Relaxed structures: Zr3N4

In Zr3N4, one Zr atom in 12 was replaced by Ni or Gd. All runs used one cell of 28 atoms, in which the atoms and the lattice relaxed.

Zr3N4 (I-43d), relaxed in PBEsol (our DFT code):
{"group": "I-43d", "cell": {"a": 6.703}, "sites": [["N", "16c", 0.0708, 0.4292, 0.5708], ["Zr", "12b", 0, 0.25, 0.875]]}

Zr3N4 (I-43d), relaxed in OFR2 (VASP):
{"group": "I-43d", "cell": {"a": 6.736}, "sites": [["N", "16c", 0.069, 0.431, 0.569], ["Zr", "12b", 0, 0.25, 0.875]]}

Zr3N4 (I-43d), relaxed in r2SCAN0 (our DFT code):
{"group": "I-43d", "cell": {"a": 6.742}, "sites": [["N", "16c", 0.0647, 0.4353, 0.5647], ["Zr", "12b", 0, 0.25, 0.875]]}

Ni substituting for Zr in Zr3N4 (I-43d), 1 in 12, spin-polarized, relaxed in PBEsol (our DFT code):
{"group": "P-4", "cell": {"a": 6.674, "c": 6.735}, "sites": [["N", "4h", 0.0555, 0.6935, 0.9638], ["N", "4h", 0.0752, 0.8124, 0.3243], ["N", "4h", 0.181, 0.4351, 0.5659], ["N", "4h", 0.317, 0.4247, 0.195], ["Ni", "1a", 0, 0, 0], ["Zr", "1d", 0.5, 0.5, 0.5], ["Zr", "2g", 0, 0.5, 0.2642], ["Zr", "4h", 0.1199, 0.7549, 0.6392], ["Zr", "4h", 0.2514, 0.3555, 0.8807]]}

Ni substituting for Zr in Zr3N4 (I-43d), 1 in 12, spin-polarized, relaxed in r2SCAN (VASP):
{"group": "P-4", "cell": {"a": 6.755, "c": 6.782}, "sites": [["N", "4h", 0.0537, 0.6973, 0.9602], ["N", "4h", 0.0702, 0.8092, 0.3275], ["N", "4h", 0.1851, 0.4389, 0.5707], ["N", "4h", 0.3118, 0.4286, 0.1919], ["Ni", "1a", 0, 0, 0], ["Zr", "1d", 0.5, 0.5, 0.5], ["Zr", "2g", 0, 0.5, 0.2644], ["Zr", "4h", 0.1206, 0.7542, 0.6386], ["Zr", "4h", 0.2516, 0.3516, 0.8818]]}

Ni substituting for Zr in Zr3N4 (I-43d), 1 in 12, spin-polarized, relaxed in HSE06 (our DFT code):
{"group": "P-4", "cell": {"a": 6.715, "c": 6.756}, "sites": [["N", "4h", 0.0547, 0.6936, 0.9595], ["N", "4h", 0.0704, 0.8104, 0.3264], ["N", "4h", 0.1844, 0.437, 0.5694], ["N", "4h", 0.3127, 0.4287, 0.1924], ["Ni", "1a", 0, 0, 0], ["Zr", "1d", 0.5, 0.5, 0.5], ["Zr", "2g", 0, 0.5, 0.263], ["Zr", "4h", 0.1204, 0.7536, 0.6369], ["Zr", "4h", 0.2516, 0.3543, 0.8813]]}

Gd substituting for Zr in Zr3N4 (I-43d), 1 in 12, spin-polarized, relaxed in PBEsol (our DFT code):
{"group": "P-4", "cell": {"a": 6.753, "c": 6.731}, "sites": [["Gd", "1a", 0, 0, 0], ["N", "4h", 0.0691, 0.8142, 0.3125], ["N", "4h", 0.0748, 0.6682, 0.9429], ["N", "4h", 0.1823, 0.4314, 0.5559], ["N", "4h", 0.3206, 0.431, 0.1956], ["Zr", "1d", 0.5, 0.5, 0.5], ["Zr", "2g", 0, 0.5, 0.2486], ["Zr", "4h", 0.1275, 0.7486, 0.6249], ["Zr", "4h", 0.2505, 0.3768, 0.8746]]}

Gd substituting for Zr in Zr3N4 (I-43d), 1 in 12, spin-polarized, relaxed in OFR2 (VASP):
{"group": "P-4", "cell": {"a": 6.784, "c": 6.761}, "sites": [["Gd", "1a", 0, 0, 0], ["N", "4h", 0.0675, 0.8129, 0.3135], ["N", "4h", 0.074, 0.6693, 0.9413], ["N", "4h", 0.1837, 0.4327, 0.5572], ["N", "4h", 0.3194, 0.4325, 0.1942], ["Zr", "1d", 0.5, 0.5, 0.5], ["Zr", "2g", 0, 0.5, 0.2484], ["Zr", "4h", 0.1278, 0.7487, 0.6248], ["Zr", "4h", 0.25, 0.3774, 0.8747]]}

Gd substituting for Zr in Zr3N4 (I-43d), 1 in 12, spin-polarized, relaxed in r2SCAN (VASP):
{"group": "P-4", "cell": {"a": 6.823, "c": 6.798}, "sites": [["Gd", "1a", 0, 0, 0], ["N", "4h", 0.0646, 0.8102, 0.3156], ["N", "4h", 0.072, 0.6706, 0.9382], ["N", "4h", 0.1865, 0.4352, 0.5595], ["N", "4h", 0.3171, 0.4352, 0.1916], ["Zr", "1d", 0.5, 0.5, 0.5], ["Zr", "2g", 0, 0.5, 0.2477], ["Zr", "4h", 0.1283, 0.7486, 0.6243], ["Zr", "4h", 0.2495, 0.3787, 0.8746]]}

Gd substituting for Zr in Zr3N4 (I-43d), 1 in 12, spin-polarized, relaxed in HSE06 (our DFT code):
{"group": "P-4", "cell": {"a": 6.786, "c": 6.756}, "sites": [["Gd", "1a", 0, 0, 0], ["N", "4h", 0.0656, 0.8109, 0.315], ["N", "4h", 0.0724, 0.669, 0.9392], ["N", "4h", 0.1856, 0.4343, 0.5586], ["N", "4h", 0.3181, 0.434, 0.1926], ["Zr", "1d", 0.5, 0.5, 0.5], ["Zr", "2g", 0, 0.5, 0.2476], ["Zr", "4h", 0.1283, 0.7482, 0.6241], ["Zr", "4h", 0.2502, 0.3783, 0.8744]]}

Gd substituting for Zr in Zr3N4 (I-43d), 1 in 12, spin-polarized, relaxed in r2SCAN0 (our DFT code):
{"group": "P-4", "cell": {"a": 6.793, "c": 6.76}, "sites": [["Gd", "1a", 0, 0, 0], ["N", "4h", 0.0642, 0.8097, 0.316], ["N", "4h", 0.0713, 0.6699, 0.9378], ["N", "4h", 0.1869, 0.4355, 0.5597], ["N", "4h", 0.3169, 0.4354, 0.1913], ["Zr", "1d", 0.5, 0.5, 0.5], ["Zr", "2g", 0, 0.5, 0.2475], ["Zr", "4h", 0.1285, 0.7482, 0.624], ["Zr", "4h", 0.2499, 0.3786, 0.8744]]}
